Orthorhombic Al4N2PSb from first principles

Al4N2PSb was built from In4N2PSb (Amm2; itself made from InP by substitution) by replacing In by Al.

The geometry is from r2SCAN (VASP, 520 eV cutoff) under symmetry constraints. Single-point runs followed with the hybrid HSE06 (VASP). Values from PBEsol (VASP) and the machine-learned potential PET-MAD-S 1.6 follow a separate relaxation.

Computing times, on virtual CPUs of a shared Intel Xeon server
Method | k-points | One run
r2SCAN (VASP) | 10×6×6 | not given
r2SCAN (GPAW) | 10×6×6 | 7.2 min on 8 CPUs
PBEsol (VASP) | 10×6×6 | not given
LAK (VASP) | 10×6×6 | not given
TM (VASP) | 10×6×6 | not given
HSE06 (VASP) | 10×6×6 | not given
PET-MAD-S 1.6 | n/a | under 1 s on 1 CPU
One run is the wall time to compute the 8-atom cell from scratch, at fixed geometry with those k-points, plus any analysis of its bands, orbitals and charges, which differs between methods. HSE06 (VASP) takes its exact exchange from every second k-point along each axis.

A machine-learned potential finds that this structure, once disturbed, distorts and gains at least 58 meV per atom. The formation energy's elemental references include orthorhombic P. HSE06 tends to make a metal's bands too wide and its moments too large, so a GGA is often nearer to measurement. The density of states is a broadened average over interpolated bands, and can be 20% or more from the value at the Fermi level itself.

data_Al4N2PSb
_symmetry_space_group_name_H-M 'Amm2'
_symmetry_Int_Tables_number 38
_cell_length_a 3.45
_cell_length_b 6.588
_cell_length_c 11.243
_cell_angle_alpha 90
_cell_angle_beta 90
_cell_angle_gamma 90
loop_
_atom_site_label
_atom_site_fract_x
_atom_site_fract_y
_atom_site_fract_z
N1 0.5 0.2378 0.3732
P1 0 0 0.6115
Al1 0 0.2918 0.2996
Al2 0.5 0 0.9439
Al3 0.5 0 0.4692
Sb1 0 0 0.1297

At 0 K, PET-MAD-S 1.6 finds it unstable, with imaginary vibration in a supercell of 16 atoms (down to 87i cm⁻¹).

Method | Formation energy (eV/atom) | Volume per atom (Å³) | Bulk modulus (GPa) | Density of states at E_F (states/eV per atom)
r2SCAN | −0.598 | 15.97 | n/a | 0.24
HSE06 | n/a | n/a | n/a | 0.17
PBEsol | −0.513 | 15.98 | n/a | 0.26
PET-MAD-S 1.6 | −0.582 | 16.03 | 102 | n/a

It has no band gap in r2SCAN. It has none in HSE06 either.